Crystal record: Ti3PtS4Se2Te2 (P1)

This crystal was derived from Pt2S2SeTe (Cm; itself made from PtSSe by substitution) by replacing 75% of the Pt by Sn in an ordered pattern, then replacing Sn by Ti.

The geometry is from rVV10 (420 eV cutoff). Values from the machine-learned potential PET-OMat-S+D3(BJ) follow a separate relaxation.

Computing times, on virtual CPUs of a shared AMD EPYC server
Method | k-points | One run
rVV10 | 4×4×4 | 1.8 min on 1 CPU
r2SCAN+D3(BJ) | 4×4×4 | 93 s on 1 CPU
HSE06+D3(BJ) | 3×3×3 | 1.7 min on 2 CPUs
PET-OMat-S+D3(BJ) | n/a | under 1 s on 1 CPU
One run is the wall time to compute the 12-atom cell from scratch, at fixed geometry with those k-points, plus any analysis of its bands, orbitals and charges, which differs between methods. Semilocal runs correct the energies, forces and stresses of HSE06+D3(BJ) for a coarse k-mesh, and a single run's time leaves them out.

The formation energy's elemental references include the S8 molecule. The geometry comes from the rVV10 functional, which tends to make lattice constants too large, by up to about 3%.

data_Ti3PtS4Se2Te2
_symmetry_space_group_name_H-M 'P1'
_symmetry_Int_Tables_number 1
_cell_length_a 6.191
_cell_length_b 7.101
_cell_length_c 7.123
_cell_angle_alpha 75.41
_cell_angle_beta 64.3
_cell_angle_gamma 89.59
loop_
_atom_site_label
_atom_site_fract_x
_atom_site_fract_y
_atom_site_fract_z
S1 0.2632 0.8038 0.786
S2 0.2825 0.3038 0.7691
S3 0.7905 0.0772 0.7327
S4 0.7934 0.5588 0.7666
Se1 0.3788 0.1868 0.2384
Se2 0.3589 0.684 0.2521
Te1 0.859 0.9301 0.2862
Te2 0.8572 0.4371 0.2655
Ti1 0.377 0.0044 0.9743
Ti2 0.372 0.5089 0.9671
Pt1 0.8112 0.769 0.9974
Ti3 0.8564 0.2362 0.9647

At 0 K, rVV10 finds no imaginary vibration at the zone centre.

Property | Method and value
Formation energy (eV/atom) | rVV10 gives −0.949, PET-OMat-S+D3(BJ) gives −0.956
Volume per atom (Å³) | rVV10 gives 22.60, PET-OMat-S+D3(BJ) gives 20.46
Bulk modulus (GPa) | rVV10 gives 35, PET-OMat-S+D3(BJ) gives 40
Shear modulus (GPa) | rVV10 gives 18, PET-OMat-S+D3(BJ) gives 26

It has no band gap in rVV10.